Relaxed structures: Pt3Cu2Al3

One point defect at a time was put into Pt3Cu2Al3: Al vacancy (next to 4 Al, 4 Cu and 4 Pt); Al-on-Cu antisite (next to 8 Al and 4 Pt); Cu vacancy (next to 4 Al and 8 Pt). The perfect cell has 32 atoms. Its lattice was held, and the atoms relaxed.

A neutral Al vacancy (next to 4 Al, 4 Cu and 4 Pt) in Pt3Cu2Al3 (P4mm), 32-atom cell, relaxed in r2SCAN:
{"group": "I4mm", "cell": {"a": 7.897, "c": 14.652}, "sites": [["Al", "2a", 0, 0, 0.2698], ["Al", "4b", 0, 0.5, 0.2706], ["Al", "8d", 0, 0.2486, 0.1185], ["Al", "8d", 0, 0.2527, 0.6278], ["Cu", "8c", 0.2433, 0.2433, 0.2394], ["Cu", "8c", 0.2455, 0.2455, 0.9913], ["Pt", "2a", 0, 0, 0.0111], ["Pt", "2a", 0, 0, 0.5291], ["Pt", "4b", 0, 0.5, 0.0162], ["Pt", "8d", 0, 0.241, 0.8612], ["Pt", "8d", 0, 0.2496, 0.3742]]}

A neutral Al vacancy (next to 4 Al, 4 Cu and 4 Pt) in Pt3Cu2Al3 (P4mm), 32-atom cell, relaxed in PBEsol:
{"group": "I4mm", "cell": {"a": 7.851, "c": 14.685}, "sites": [["Al", "2a", 0, 0, 0.2692], ["Al", "4b", 0, 0.5, 0.2702], ["Al", "8d", 0, 0.2489, 0.118], ["Al", "8d", 0, 0.2524, 0.6273], ["Cu", "8c", 0.2436, 0.2436, 0.2402], ["Cu", "8c", 0.2458, 0.2458, 0.9914], ["Pt", "2a", 0, 0, 0.01], ["Pt", "2a", 0, 0, 0.5269], ["Pt", "4b", 0, 0.5, 0.0144], ["Pt", "8d", 0, 0.2414, 0.8626], ["Pt", "8d", 0, 0.2494, 0.3747]]}

A neutral Al-on-Cu antisite (next to 8 Al and 4 Pt) in Pt3Cu2Al3 (P4mm), 32-atom cell, relaxed in r2SCAN:
{"group": "I4mm", "cell": {"a": 7.897, "c": 14.652}, "sites": [["Al", "2a", 0, 0, 0.0102], ["Al", "8c", 0.2427, 0.2427, 0.5152], ["Al", "8d", 0, 0.2486, 0.3699], ["Al", "8d", 0, 0.2511, 0.871], ["Cu", "2a", 0, 0, 0.242], ["Cu", "2a", 0, 0, 0.4877], ["Cu", "2a", 0, 0, 0.7457], ["Cu", "4b", 0, 0.5, 0.2455], ["Cu", "4b", 0, 0.5, 0.4864], ["Pt", "8c", 0.2499, 0.2499, 0.2666], ["Pt", "8d", 0, 0.2499, 0.6225], ["Pt", "8d", 0, 0.253, 0.1174]]}

A neutral Al-on-Cu antisite (next to 8 Al and 4 Pt) in Pt3Cu2Al3 (P4mm), 32-atom cell, relaxed in PBEsol:
{"group": "I4mm", "cell": {"a": 7.851, "c": 14.685}, "sites": [["Al", "2a", 0, 0, 0.01], ["Al", "8c", 0.2424, 0.2424, 0.5151], ["Al", "8d", 0, 0.2486, 0.3695], ["Al", "8d", 0, 0.2513, 0.8704], ["Cu", "2a", 0, 0, 0.2419], ["Cu", "2a", 0, 0, 0.4887], ["Cu", "2a", 0, 0, 0.7457], ["Cu", "4b", 0, 0.5, 0.2454], ["Cu", "4b", 0, 0.5, 0.4875], ["Pt", "8c", 0.2496, 0.2496, 0.2651], ["Pt", "8d", 0, 0.2499, 0.6234], ["Pt", "8d", 0, 0.253, 0.1184]]}

A neutral Cu vacancy (next to 4 Al and 8 Pt) in Pt3Cu2Al3 (P4mm), 32-atom cell, relaxed in r2SCAN:
{"group": "I4mm", "cell": {"a": 7.897, "c": 14.652}, "sites": [["Al", "8c", 0.2433, 0.2433, 0.5189], ["Al", "8d", 0, 0.2494, 0.3714], ["Al", "8d", 0, 0.2497, 0.8676], ["Cu", "2a", 0, 0, 0.2411], ["Cu", "2a", 0, 0, 0.4916], ["Cu", "2a", 0, 0, 0.9843], ["Cu", "4b", 0, 0.5, 0.2439], ["Cu", "4b", 0, 0.5, 0.489], ["Pt", "8c", 0.2472, 0.2472, 0.2665], ["Pt", "8d", 0, 0.2463, 0.6272], ["Pt", "8d", 0, 0.2504, 0.1167]]}

A neutral Cu vacancy (next to 4 Al and 8 Pt) in Pt3Cu2Al3 (P4mm), 32-atom cell, relaxed in PBEsol:
{"group": "I4mm", "cell": {"a": 7.851, "c": 14.685}, "sites": [["Al", "8c", 0.2433, 0.2433, 0.5187], ["Al", "8d", 0, 0.2491, 0.8664], ["Al", "8d", 0, 0.2496, 0.3715], ["Cu", "2a", 0, 0, 0.2412], ["Cu", "2a", 0, 0, 0.493], ["Cu", "2a", 0, 0, 0.9851], ["Cu", "4b", 0, 0.5, 0.2438], ["Cu", "4b", 0, 0.5, 0.4899], ["Pt", "8c", 0.2462, 0.2462, 0.2649], ["Pt", "8d", 0, 0.2462, 0.6283], ["Pt", "8d", 0, 0.2504, 0.1175]]}
